Relaxed structures: Y4RuIr

In Y4RuIr, one Ir atom in 4 was replaced by Pd or Au. All runs used one cell of 24 atoms, in which the atoms and the lattice relaxed.

Y4RuIr (C2/c), relaxed in r2SCAN:
{"group": "C2/c", "cell": {"a": 8.969, "b": 12.964, "c": 6.344, "beta": 125.15}, "sites": [["Ir", "4e", 0, 0.3649, 0.75], ["Ru", "4e", 0, 0.0007, 0.25], ["Y", "8f", 0.1323, 0.1767, 0.0998], ["Y", "8f", 0.1961, 0.4375, 0.2645]]}

Y4RuIr (C2/c), relaxed in PBEsol:
{"group": "C2/c", "cell": {"a": 8.846, "b": 12.8, "c": 6.226, "beta": 124.53}, "sites": [["Ir", "4e", 0, 0.3648, 0.75], ["Ru", "4e", 0, 0.0001, 0.75], ["Y", "8f", 0.1307, 0.177, 0.0982], ["Y", "8f", 0.1955, 0.4369, 0.2667]]}

Y4RuIr (C2/c), relaxed in r2SCAN+SOC:
{"group": "C2/c", "cell": {"a": 8.973, "b": 12.956, "c": 6.34, "beta": 125.04}, "sites": [["Ir", "4e", 0, 0.365, 0.75], ["Ru", "4e", 0, 0.001, 0.25], ["Y", "8f", 0.132, 0.1769, 0.0985], ["Y", "8f", 0.1959, 0.4379, 0.2647]]}

Y4RuIr (C2/c), relaxed in HSE06:
{"group": "C2/c", "cell": {"a": 8.973, "b": 12.975, "c": 6.345, "beta": 125.19}, "sites": [["Ir", "4e", 0, 0.3645, 0.75], ["Ru", "4e", 0, 0.0013, 0.25], ["Y", "8f", 0.132, 0.1758, 0.0975], ["Y", "8f", 0.1966, 0.4382, 0.2636]]}

Y4RuIr (C2/c), relaxed in HSEsol:
{"group": "C2/c", "cell": {"a": 8.882, "b": 12.833, "c": 6.273, "beta": 125.05}, "sites": [["Ir", "4e", 0, 0.3646, 0.75], ["Ru", "4e", 0, 0.0008, 0.25], ["Y", "8f", 0.1318, 0.1758, 0.0978], ["Y", "8f", 0.1962, 0.4374, 0.2651]]}

Pd substituting for Ir in Y4RuIr (C2/c), 1 in 4, relaxed in r2SCAN:
24
Lattice="-0.8613 -6.4996 -5.2018 -0.8613 6.4996 -5.2018 8.9779 0 -0.0385" pbc="T T T"
Y 0.129 -0.84 -9.187
Ru 6.348 0.025 -9.137
Y 3.59 -0.84 -9.048
Y 4.685 2.302 -8.305
Y 6.266 -2.31 -7.315
Y 7.345 0.792 -6.602
Ir 0.045 -1.756 -6.501
Ru 4.527 0.011 -6.536
Ir 4.535 4.744 -6.532
Y 1.778 0.818 -6.391
Y 2.799 -2.261 -5.786
Y 7.292 4.189 -5.757
Y -0.105 -4.198 -4.729
Y 4.463 2.296 -4.691
Y 5.497 -0.826 -4.014
Pd 2.721 -4.712 -3.916
Ru 2.721 -0.01 -3.916
Ir 7.21 1.746 -3.935
Y -0.055 -0.826 -3.818
Y 0.978 2.296 -3.141
Y 2.642 -2.261 -2.046
Y 3.663 0.818 -1.441
Ru 0.915 0.011 -1.296
Y 7.074 0.792 -1.268

Pd substituting for Ir in Y4RuIr (C2/c), 1 in 4, relaxed in PBEsol:
24
Lattice="-0.8895 -6.4184 -5.1482 -0.8895 6.4184 -5.1482 8.8521 0 0.0314" pbc="T T T"
Y 0.07 -0.835 -9.089
Ru 6.189 0.013 -8.982
Y 3.456 -0.835 -8.906
Y 4.559 2.275 -8.164
Y 6.112 -2.282 -7.191
Y 7.201 0.792 -6.481
Ir -0.008 -1.736 -6.427
Ru 4.414 0.017 -6.424
Ir 4.423 4.682 -6.42
Y 1.691 0.815 -6.296
Y 2.721 -2.238 -5.684
Y 7.155 4.137 -5.624
Y -0.144 -4.143 -4.683
Y 4.357 2.271 -4.612
Y 5.402 -0.823 -3.935
Pd 2.652 -4.653 -3.849
Y -0.097 -0.823 -3.764
Ru 2.652 -0.018 -3.849
Ir 7.078 1.728 -3.834
Y 0.948 2.271 -3.087
Y 2.584 -2.238 -2.015
Y 3.614 0.815 -1.402
Ru 0.89 0.017 -1.275
Y 6.956 0.792 -1.187

Pd substituting for Ir in Y4RuIr (C2/c), 1 in 4, relaxed in r2SCAN+SOC:
24
Lattice="-0.8678 -6.4951 -5.2058 -0.8678 6.4951 -5.2058 8.9789 0 -0.0275" pbc="T T T"
Y 0.119 -0.838 -9.194
Ru 6.338 0.029 -9.134
Y 3.578 -0.838 -9.047
Y 4.674 2.301 -8.298
Y 6.259 -2.313 -7.317
Y 7.339 0.784 -6.598
Ir 0.038 -1.753 -6.505
Ru 4.517 0.009 -6.535
Ir 4.527 4.742 -6.53
Y 1.766 0.817 -6.391
Y 2.792 -2.257 -5.781
Y 7.284 4.182 -5.746
Y -0.109 -4.194 -4.737
Y 4.459 2.296 -4.694
Y 5.495 -0.821 -4.01
Pd 2.716 -4.709 -3.915
Ru 2.716 -0.006 -3.915
Ir 7.206 1.743 -3.928
Y -0.063 -0.821 -3.82
Y 0.973 2.296 -3.135
Y 2.641 -2.257 -2.048
Y 3.667 0.817 -1.439
Ru 0.915 0.009 -1.294
Y 7.072 0.784 -1.259

Pd substituting for Ir in Y4RuIr (C2/c), 1 in 4, relaxed in HSE06:
24
Lattice="-0.8631 -6.5047 -5.2046 -0.8631 6.5047 -5.2046 8.9865 0 -0.0368" pbc="T T T"
Y 0.115 -0.832 -9.19
Y 3.604 -0.832 -9.054
Ru 6.353 0.039 -9.14
Y 4.694 2.289 -8.287
Y 6.282 -2.3 -7.327
Y 7.352 0.781 -6.598
Ir 0.05 -1.761 -6.507
Ru 4.531 0.006 -6.536
Ir 4.532 4.743 -6.532
Y 1.794 0.808 -6.393
Y 2.801 -2.248 -5.782
Y 7.287 4.205 -5.749
Y -0.112 -4.215 -4.752
Y 4.474 2.285 -4.698
Y 5.494 -0.82 -4.006
Pd 2.723 -4.704 -3.917
Ru 2.723 -0.006 -3.917
Ir 7.216 1.749 -3.936
Y -0.049 -0.82 -3.828
Y 0.971 2.285 -3.136
Y 2.644 -2.248 -2.053
Y 3.651 0.808 -1.442
Ru 0.914 0.006 -1.299
Y 7.08 0.781 -1.273

Pd substituting for Ir in Y4RuIr (C2/c), 1 in 4, relaxed in HSEsol:
24
Lattice="-0.8611 -6.4311 -5.1523 -0.8611 6.4311 -5.1523 8.8942 0 -0.0246" pbc="T T T"
Y 0.114 -0.833 -9.103
Ru 6.276 0.031 -9.038
Y 3.543 -0.833 -8.949
Y 4.632 2.265 -8.202
Y 6.205 -2.273 -7.241
Ru 4.477 0.012 -6.462
Y 7.276 0.786 -6.529
Ir 4.476 4.691 -6.459
Ir 0.042 -1.74 -6.441
Y 1.757 0.809 -6.321
Y 2.768 -2.227 -5.717
Y 7.207 4.158 -5.683
Y -0.114 -4.166 -4.697
Y 4.418 2.261 -4.642
Y 5.442 -0.821 -3.966
Pd 2.69 -4.657 -3.873
Ru 2.69 -0.012 -3.873
Ir 7.137 1.73 -3.886
Y -0.063 -0.821 -3.781
Y 0.961 2.261 -3.105
Y 2.611 -2.227 -2.03
Y 3.622 0.809 -1.426
Ru 0.902 0.012 -1.284
Y 6.998 0.786 -1.243

Au substituting for Ir in Y4RuIr (C2/c), 1 in 4, relaxed in r2SCAN:
24
Lattice="-0.8744 -6.5045 -5.2257 -0.8744 6.5045 -5.2257 8.9916 0 -0.0182" pbc="T T T"
Y 0.105 -0.833 -9.226
Ru 6.337 0.014 -9.161
Y 3.578 -0.833 -9.078
Y 4.713 2.299 -8.298
Y 6.238 -2.323 -7.34
Ru 4.517 0.01 -6.551
Y 7.342 0.768 -6.603
Ir 4.551 4.748 -6.55
Ir 0.007 -1.757 -6.527
Y 1.765 0.832 -6.369
Y 2.762 -2.242 -5.82
Y 7.312 4.182 -5.756
Y -0.156 -4.205 -4.779
Y 4.469 2.303 -4.702
Y 5.492 -0.837 -4.027
Au 2.716 -4.688 -3.926
Ru 2.716 -0.008 -3.926
Ir 7.212 1.736 -3.935
Y -0.06 -0.837 -3.825
Y 0.963 2.303 -3.15
Y 2.67 -2.242 -2.032
Y 3.668 0.832 -1.483
Ru 0.916 0.01 -1.301
Y 7.082 0.768 -1.267

Au substituting for Ir in Y4RuIr (C2/c), 1 in 4, relaxed in PBEsol:
24
Lattice="-0.9054 -6.4261 -5.1742 -0.9054 6.4261 -5.1742 8.8599 0 0.0574" pbc="T T T"
Y 0.04 -0.833 -9.129
Ru 6.168 0.001 -9.005
Y 3.436 -0.833 -8.937
Y 4.577 2.272 -8.158
Y 6.072 -2.298 -7.216
Ir -0.058 -1.74 -6.453
Y 7.187 0.766 -6.479
Ru 4.395 0.017 -6.44
Ir 4.44 4.686 -6.439
Y 1.67 0.834 -6.276
Y 2.673 -2.212 -5.722
Y 7.17 4.128 -5.619
Y -0.196 -4.154 -4.735
Y 4.357 2.277 -4.622
Au 2.643 -4.627 -3.859
Y 5.389 -0.836 -3.946
Ru 2.643 -0.011 -3.859
Y -0.102 -0.836 -3.773
Ir 7.073 1.717 -3.83
Y 0.93 2.277 -3.096
Y 2.614 -2.212 -1.996
Y 3.617 0.834 -1.442
Ru 0.892 0.017 -1.278
Y 6.96 0.766 -1.182

Au substituting for Ir in Y4RuIr (C2/c), 1 in 4, relaxed in r2SCAN+SOC:
24
Lattice="-0.8785 -6.499 -5.2274 -0.8785 6.499 -5.2274 8.9903 0 -0.0109" pbc="T T T"
Y 0.101 -0.827 -9.234
Ru 6.329 0.02 -9.157
Y 3.567 -0.827 -9.07
Y 4.697 2.3 -8.292
Y 6.241 -2.318 -7.341
Y 7.34 0.769 -6.601
Ir 0.013 -1.753 -6.534
Ru 4.516 0.006 -6.546
Ir 4.534 4.746 -6.543
Y 1.759 0.819 -6.375
Y 2.764 -2.249 -5.808
Y 7.295 4.181 -5.747
Y -0.15 -4.199 -4.784
Y 4.464 2.302 -4.702
Y 5.494 -0.828 -4.021
Au 2.712 -4.691 -3.925
Ru 2.712 -0.008 -3.925
Ir 7.208 1.736 -3.93
Y -0.069 -0.828 -3.828
Y 0.961 2.302 -3.148
Y 2.661 -2.249 -2.041
Y 3.666 0.819 -1.474
Ru 0.909 0.006 -1.304
Y 7.075 0.769 -1.259

Au substituting for Ir in Y4RuIr (C2/c), 1 in 4, relaxed in HSE06:
24
Lattice="-0.8774 -6.5085 -5.2288 -0.8774 6.5085 -5.2288 9.004 0 -0.0151" pbc="T T T"
Y 0.095 -0.82 -9.227
Ru 6.343 0.017 -9.164
Y 3.587 -0.82 -9.086
Y 4.724 2.283 -8.278
Y 6.242 -2.318 -7.356
Ru 4.517 0.008 -6.551
Y 7.349 0.747 -6.596
Ir 4.563 4.743 -6.553
Ir -0.004 -1.765 -6.531
Y 1.777 0.832 -6.369
Y 2.752 -2.221 -5.816
Y 7.321 4.191 -5.743
Y -0.165 -4.225 -4.806
Y 4.485 2.294 -4.709
Y 5.49 -0.834 -4.023
Au 2.718 -4.674 -3.927
Ru 2.718 0.004 -3.927
Ir 7.22 1.734 -3.935
Y -0.053 -0.834 -3.831
Y 0.952 2.294 -3.146
Y 2.685 -2.221 -2.038
Y 3.659 0.832 -1.486
Ru 0.92 0.008 -1.304
Y 7.092 0.747 -1.273

Au substituting for Ir in Y4RuIr (C2/c), 1 in 4, relaxed in HSEsol:
24
Lattice="-0.876 -6.4347 -5.1771 -0.876 6.4347 -5.1771 8.9119 0 -0.0019" pbc="T T T"
Y 0.094 -0.822 -9.139
Ru 6.265 0.01 -9.062
Y 3.524 -0.822 -8.982
Y 4.662 2.257 -8.195
Y 6.163 -2.291 -7.27
Ir -0.014 -1.744 -6.464
Ru 4.462 0.012 -6.479
Y 7.27 0.752 -6.527
Ir 4.508 4.691 -6.481
Y 1.738 0.834 -6.296
Y 2.717 -2.198 -5.753
Y 7.242 4.144 -5.676
Y -0.168 -4.177 -4.75
Y 4.428 2.269 -4.655
Y 5.437 -0.835 -3.982
Au 2.685 -4.628 -3.884
Ru 2.685 -0.002 -3.884
Ir 7.141 1.714 -3.884
Y -0.067 -0.835 -3.785
Y 0.942 2.269 -3.113
Y 2.653 -2.198 -2.014
Y 3.632 0.834 -1.471
Ru 0.908 0.012 -1.288
Y 7.011 0.752 -1.242
